Relaxed structures: Ti4MnSe8

One point defect at a time was put into Ti4MnSe8: Ti vacancy; Se vacancy (4-fold site); H interstitial. The perfect cell has 26 atoms. Its lattice was held, and the atoms relaxed.

Ti4MnSe8 (I-4m2), spin-polarized, relaxed in PBEsol:
{"group": "I-4m2", "cell": {"a": 7.33, "c": 10.366}, "sites": [["Mn", "2a", 0, 0, 0], ["Se", "8i", 0, 0.2534, 0.6268], ["Se", "8i", 0, 0.267, 0.1336], ["Ti", "8i", 0, 0.2294, 0.3854]]}

A neutral Ti vacancy in Ti4MnSe8 (I-4m2), 26-atom cell, spin-polarized, relaxed in PBEsol:
25
Lattice="-5.183 0 5.183 -5.183 0 -5.183 0 -10.3661 0" pbc="T T T"
Ti -4.034 -3.928 -4.034
Se -3.904 -6.435 -3.904
Se -6.447 -3.902 -3.834
Se -3.831 -1.32 -3.831
Se -6.543 -8.958 -3.744
Se -8.927 -8.958 -1.36
Se -6.583 -6.653 -1.4
Se -3.753 -3.791 -1.392
Se -1.42 -1.255 -1.42
Se -3.867 -9.089 -1.259
Se -1.257 -6.578 -1.257
Se -9.017 -3.902 -1.264
Se -6.485 -1.344 -1.302
Ti -3.923 -1.348 -1.224
Ti -6.325 -9.274 -1.142
Mn -5.273 -5.101 -0.09
Mn -0.045 -10.293 -0.045
Ti -1.247 -6.291 1.141
Ti -3.955 -9.17 1.228
Se -6.442 -9.089 1.316
Se -3.852 -6.53 1.331
Ti -6.407 -1.348 1.26
Se -3.867 -1.311 1.316
Se -6.575 -3.791 1.43
Ti -4.042 -6.291 3.936

A neutral Ti vacancy in Ti4MnSe8 (I-4m2), 26-atom cell, spin-polarized, relaxed in r2SCAN:
25
Lattice="-5.2876 0 5.2876 -5.2876 0 -5.2876 0 -10.5751 0" pbc="T T T"
Ti -4.12 -4.019 -4.12
Se -3.997 -6.539 -3.997
Se -6.54 -4.03 -3.928
Se -3.902 -1.373 -3.902
Se -6.7 -9.139 -3.81
Se -1.48 -1.255 -1.48
Se -9.097 -9.139 -1.412
Se -6.725 -6.786 -1.437
Se -3.857 -3.835 -1.436
Se -9.216 -4.03 -1.253
Ti -3.985 -1.414 -1.268
Se -6.581 -1.307 -1.294
Ti -6.458 -9.418 -1.17
Se -3.987 -9.285 -1.246
Se -1.233 -6.715 -1.233
Mn -5.372 -5.22 -0.084
Mn -0.047 -10.492 -0.047
Ti -1.263 -6.432 1.176
Se -6.533 -9.285 1.301
Ti -4.028 -9.331 1.26
Ti -6.556 -1.414 1.302
Se -3.99 -1.295 1.298
Se -3.9 -6.667 1.388
Se -6.723 -3.835 1.431
Ti -4.112 -6.432 4.024

A neutral Se vacancy (4-fold site) in Ti4MnSe8 (I-4m2), 26-atom cell, spin-polarized, relaxed in PBEsol:
25
Lattice="-5.183 0 5.183 -5.183 0 -5.183 0 -10.3661 0" pbc="T T T"
Ti -4.002 -4.395 -4.002
Se -3.908 -6.768 -3.908
Se -6.424 -9.165 -3.755
Se -6.437 -4.012 -3.847
Se -3.779 -3.68 -1.489
Se -6.566 -6.63 -1.383
Se -1.396 -6.543 -1.396
Se -1.376 -1.31 -1.376
Se -9.03 -4.012 -1.254
Se -8.938 -9.165 -1.241
Se -3.782 -9.059 -1.247
Se -6.351 -1.342 -1.168
Ti -6.299 -9.202 -1.116
Mn -1.069 -9.027 -1.069
Ti -1.137 -4.101 -1.137
Ti -3.87 -1.142 -0.852
Mn -5.274 -5.016 -0.091
Ti -1.299 -6.622 1.175
Se -3.868 -6.505 1.315
Ti -6.035 -1.142 1.313
Se -6.43 -9.059 1.401
Ti -3.826 -9.059 1.358
Se -6.672 -3.68 1.404
Se -3.635 -1.3 1.548
Ti -4.008 -6.622 3.884

A neutral Se vacancy (4-fold site) in Ti4MnSe8 (I-4m2), 26-atom cell, spin-polarized, relaxed in r2SCAN (doubtful):
25
Lattice="-5.2876 0 5.2876 -5.2876 0 -5.2876 0 -10.5751 0" pbc="T T T"
Ti -4.127 -4.438 -4.127
Se -3.986 -6.811 -3.986
Ti -6.588 -6.674 -3.98
Se -6.567 -9.28 -3.864
Se -6.565 -4.067 -3.943
Se -3.861 -3.79 -1.545
Se -6.667 -6.774 -1.379
Se -1.432 -1.38 -1.432
Se -9.152 -9.28 -1.279
Ti -9.268 -6.674 -1.3
Se -1.303 -6.655 -1.303
Se -9.23 -4.067 -1.277
Ti -6.458 -9.424 -1.17
Mn -1.2 -9.371 -1.2
Se -3.892 -9.339 -1.215
Ti -1.181 -4.049 -1.181
Se -6.493 -1.386 -1.205
Ti -3.998 -1.262 -0.882
Mn -5.346 -5.115 -0.059
Ti -6.17 -1.262 1.29
Se -6.503 -9.339 1.395
Se -3.916 -6.639 1.371
Se -6.832 -3.79 1.427
Ti -3.823 -9.175 1.465
Se -3.758 -1.312 1.53

A neutral H interstitial in Ti4MnSe8 (I-4m2), 26-atom cell, spin-polarized, relaxed in PBEsol:
27
Lattice="-5.183 0 5.183 -5.183 0 -5.183 0 -10.3661 0" pbc="T T T"
Ti -6.385 -6.394 -3.97
Ti -4.079 -4.07 -3.97
Se -3.908 -6.555 -3.88
Se -6.6 -9.041 -3.742
Se -3.863 -1.422 -3.742
Se -6.707 -6.624 -1.366
Se -3.757 -3.84 -1.366
Se -9.042 -8.954 -1.316
Se -1.421 -1.509 -1.316
Ti -6.428 -9.228 -1.158
Se -3.925 -9.099 -1.225
Se -1.525 -6.703 -1.174
Se -8.938 -3.761 -1.174
Se -6.538 -1.365 -1.225
Ti -4.035 -1.236 -1.158
Mn -5.232 -5.232 -0.076
Mn -0.049 -0.049 0.01
Ti -4.033 -9.228 1.295
Se -1.372 -3.908 1.303
Ti -6.431 -1.235 1.295
Se -6.544 -9.105 1.356
Se -3.854 -6.608 1.381
Se -6.609 -3.855 1.381
Se -3.919 -1.358 1.356
H -5.232 -5.232 2.936
Ti -4.19 -6.277 3.932
Ti -6.273 -4.187 3.932

A neutral H interstitial in Ti4MnSe8 (I-4m2), 26-atom cell, spin-polarized, relaxed in r2SCAN:
27
Lattice="-5.2876 0 5.2876 -5.2876 0 -5.2876 0 -10.5751 0" pbc="T T T"
Ti -6.542 -6.556 -3.987
Se -4.049 -6.626 -3.991
Ti -4.132 -4.118 -3.987
Se -6.742 -9.228 -3.806
Se -3.932 -1.446 -3.806
Se -6.857 -6.765 -1.392
Se -3.817 -3.909 -1.392
Se -1.46 -1.549 -1.37
Ti -6.545 -9.415 -1.216
Se -4.024 -9.314 -1.21
Se -6.65 -1.36 -1.21
Ti -4.129 -1.26 -1.216
Se -1.528 -6.811 -1.135
Se -9.147 -3.863 -1.135
Mn -5.337 -5.337 -0.081
Mn -0.05 -0.05 -0.013
Ti -4.124 -9.417 1.341
Se -6.651 -9.319 1.336
Se -1.338 -4.048 1.296
Se -4.023 -1.355 1.336
Ti -6.55 -1.257 1.341
Se -3.933 -6.755 1.414
Se -6.742 -3.919 1.414
H -5.337 -5.337 2.987
Se -3.927 -9.126 3.917
Ti -4.294 -6.387 3.968
Ti -6.38 -4.287 3.968
